Relaxed structures: NaSbO2

One point defect at a time was put into NaSbO2: O vacancy; Na vacancy; Sb vacancy. The perfect cell has 32 atoms. Its lattice was held, and the atoms relaxed.

A neutral O vacancy in NaSbO2 (C2/c), 32-atom cell, relaxed in r2SCAN (VASP):
31
Lattice="-7.5106 0 -0.1646 -0.3897 0 -8.6614 -3.5605 -7.5274 4.2484" pbc="T T T"
Na -4.751 -1.002 -7.703
Sb -1.065 -0.696 -7.574
O -5.382 -4.257 -5.568
O -8.409 -4.228 -5.578
Sb -6.879 -2.964 -5.63
Na -2.998 -2.785 -5.529
O -4.527 -0.478 -5.472
O -1.482 -0.37 -5.387
Sb -8.652 -4.598 -3.44
Na -4.957 -4.537 -3.361
O -7.126 -3.339 -3.45
O -6.287 -7.048 -3.316
O -2.619 -3.285 -3.3
Na -1.214 -1.045 -3.263
Sb -4.828 -0.838 -3.326
Na -10.414 -6.595 -1.251
O -8.874 -4.165 -1.303
Sb -6.591 -6.691 -1.207
O -4.341 -4.278 -1.176
Na -6.748 -2.8 -1.21
O -0.639 -0.453 -1.169
O -5.146 -0.434 -1.155
Sb -2.894 -2.921 -1.117
O -9.779 -6.942 0.911
Na -8.405 -4.689 0.864
O -6.238 -3.458 0.927
O -6.83 -7.178 0.961
Sb -4.672 -4.665 0.969
O -3.221 -3.313 0.997
Sb -10.221 -6.687 2.987
Na -6.366 -6.622 3.133

A neutral O vacancy in NaSbO2 (C2/c), 32-atom cell, relaxed in PBEsol (VASP):
31
Lattice="-7.4561 0 -0.1437 -0.3609 0 -8.7427 -3.5476 -7.4215 4.2995" pbc="T T T"
Na -4.734 -0.997 -7.753
Sb -1.045 -0.701 -7.642
Sb -6.807 -2.894 -5.654
O -8.324 -4.199 -5.602
O -5.28 -4.178 -5.609
Na -2.975 -2.745 -5.565
O -4.518 -0.455 -5.515
O -1.463 -0.397 -5.442
Sb -8.566 -4.559 -3.454
O -7.051 -3.261 -3.464
Na -4.895 -4.494 -3.381
Sb -4.782 -0.843 -3.351
O -6.238 -6.909 -3.327
O -2.614 -3.256 -3.32
Na -1.14 -1 -3.294
O -8.797 -4.168 -1.3
Sb -6.543 -6.568 -1.2
Na -10.294 -6.493 -1.243
O -4.344 -4.208 -1.165
Na -6.647 -2.779 -1.209
O -5.094 -0.47 -1.167
Sb -2.852 -2.874 -1.128
O -0.67 -0.465 -1.142
Na -8.353 -4.63 0.909
O -6.796 -7.019 0.979
O -9.782 -6.883 0.959
Sb -4.637 -4.599 0.993
O -6.191 -3.35 0.971
O -3.154 -3.261 1.002
Sb -10.161 -6.594 3.053
Na -6.356 -6.517 3.179

A neutral Na vacancy in NaSbO2 (C2/c), 32-atom cell, relaxed in r2SCAN (VASP):
31
Lattice="-7.5106 0 -0.1646 -0.3897 0 -8.6614 -3.5605 -7.5274 4.2484" pbc="T T T"
Sb -1.273 -0.825 -7.628
Na -5.225 -0.707 -7.56
O -5.28 -4.289 -5.571
Sb -6.815 -3.044 -5.557
O -8.351 -4.289 -5.544
Na -3.06 -2.839 -5.475
O -1.614 -0.622 -5.531
O -4.506 -0.622 -5.419
O -10.903 -7.008 -3.547
O -6.41 -7.157 -3.369
O -7.049 -3.382 -3.436
Na -0.895 -0.707 -3.391
Na -4.755 -4.743 -3.305
Sb -8.609 -4.605 -3.332
O -2.652 -3.377 -3.25
Sb -4.847 -0.825 -3.322
O -8.769 -4.016 -1.303
Sb -6.621 -6.81 -1.227
O -4.472 -4.016 -1.151
Na -6.621 -2.822 -1.227
O -5.093 -0.375 -1.156
Sb -2.865 -2.849 -1.144
O -0.637 -0.375 -1.133
O -6.831 -7.157 0.916
O -9.849 -7.008 0.929
Na -8.487 -4.743 0.852
Sb -4.632 -4.605 0.878
O -6.192 -3.382 0.983
O -3.079 -3.377 0.961
Sb -10.181 -6.65 3.022
Na -6.426 -6.606 3.104

A neutral Na vacancy in NaSbO2 (C2/c), 32-atom cell, relaxed in PBEsol (VASP):
31
Lattice="-7.4561 0 -0.1437 -0.3609 0 -8.7427 -3.5476 -7.4215 4.2995" pbc="T T T"
Sb -1.237 -0.824 -7.685
Na -5.136 -0.756 -7.633
O -8.29 -4.252 -5.564
O -5.209 -4.252 -5.616
Sb -6.75 -2.988 -5.59
O -1.567 -0.62 -5.577
Na -3.022 -2.805 -5.518
O -4.477 -0.62 -5.459
O -10.781 -6.899 -3.555
O -6.976 -3.302 -3.451
O -6.359 -7.022 -3.373
Sb -4.806 -0.824 -3.351
Na -0.907 -0.756 -3.404
Na -4.724 -4.689 -3.317
Sb -8.538 -4.546 -3.334
O -2.633 -3.292 -3.268
O -8.687 -3.971 -1.291
Sb -6.569 -6.693 -1.219
Na -6.569 -2.745 -1.219
O -5.038 -0.406 -1.167
O -4.451 -3.971 -1.146
Sb -2.841 -2.787 -1.147
O -0.645 -0.406 -1.127
O -6.78 -7.022 0.936
Na -8.414 -4.689 0.88
Sb -4.6 -4.546 0.897
O -9.813 -6.899 0.974
O -6.162 -3.302 1.014
O -3.049 -3.292 0.974
Sb -10.117 -6.556 3.081
Na -6.389 -6.498 3.153

A neutral Sb vacancy in NaSbO2 (C2/c), 32-atom cell, spin-polarized, relaxed in r2SCAN (VASP):
31
Lattice="-7.5106 0 -0.1646 -0.3897 0 -8.6614 -3.5605 -7.5274 4.2484" pbc="T T T"
Na -5.035 -1.125 -7.682
Sb -1.28 -0.828 -7.599
O -5.363 -4.333 -5.579
Sb -6.81 -2.964 -5.633
O -8.292 -4.154 -5.501
O -1.49 -0.341 -5.469
Na -2.874 -3.011 -5.357
O -4.471 -0.824 -5.37
O -6.215 -2.468 -3.595
O -10.744 -7.175 -3.537
Na -4.84 -4.52 -3.351
Sb -4.84 -1.019 -3.351
O -6.448 -7.175 -3.329
Na -1.085 -0.812 -3.269
O -3.466 -2.468 -3.107
Na -10.31 -6.388 -1.397
O -8.899 -4.154 -1.365
Na -6.806 -3.011 -1.345
O -5.21 -0.824 -1.332
Sb -6.714 -6.81 -1.192
O -4.317 -4.333 -1.123
Sb -2.871 -2.964 -1.069
O -0.68 -0.341 -1.069
O -9.84 -7.157 0.846
O -6.962 -7.157 0.949
Na -8.401 -4.713 0.897
O -6.136 -3.424 0.886
Sb -4.645 -4.703 0.98
O -3.155 -3.424 1.074
Sb -10.087 -6.81 2.987
Na -6.491 -6.388 3.191

A neutral Sb vacancy in NaSbO2 (C2/c), 32-atom cell, spin-polarized, relaxed in PBEsol (VASP):
31
Lattice="-7.4561 0 -0.1437 -0.3609 0 -8.7427 -3.5476 -7.4215 4.2995" pbc="T T T"
Na -4.976 -1.088 -7.74
Sb -1.248 -0.85 -7.668
Sb -6.758 -2.918 -5.667
O -5.279 -4.273 -5.622
O -8.23 -4.144 -5.527
O -1.455 -0.399 -5.515
Na -2.85 -2.968 -5.392
O -4.473 -0.77 -5.406
O -6.181 -2.426 -3.607
O -10.656 -7.055 -3.542
Na -4.795 -4.502 -3.368
Sb -4.795 -0.977 -3.368
O -6.39 -7.055 -3.338
Na -1.067 -0.864 -3.296
O -3.41 -2.426 -3.13
Na -10.209 -6.314 -1.381
O -8.817 -4.144 -1.353
Na -6.741 -2.968 -1.345
O -5.118 -0.77 -1.33
Sb -6.636 -6.69 -1.189
O -4.312 -4.273 -1.115
Sb -2.832 -2.918 -1.069
O -0.68 -0.399 -1.078
O -9.792 -7.002 0.907
Na -8.343 -4.671 0.931
O -6.111 -3.342 0.923
O -6.894 -7.002 0.956
Sb -4.615 -4.637 1.003
O -3.119 -3.342 1.083
Sb -10.05 -6.69 3.051
Na -6.477 -6.314 3.244
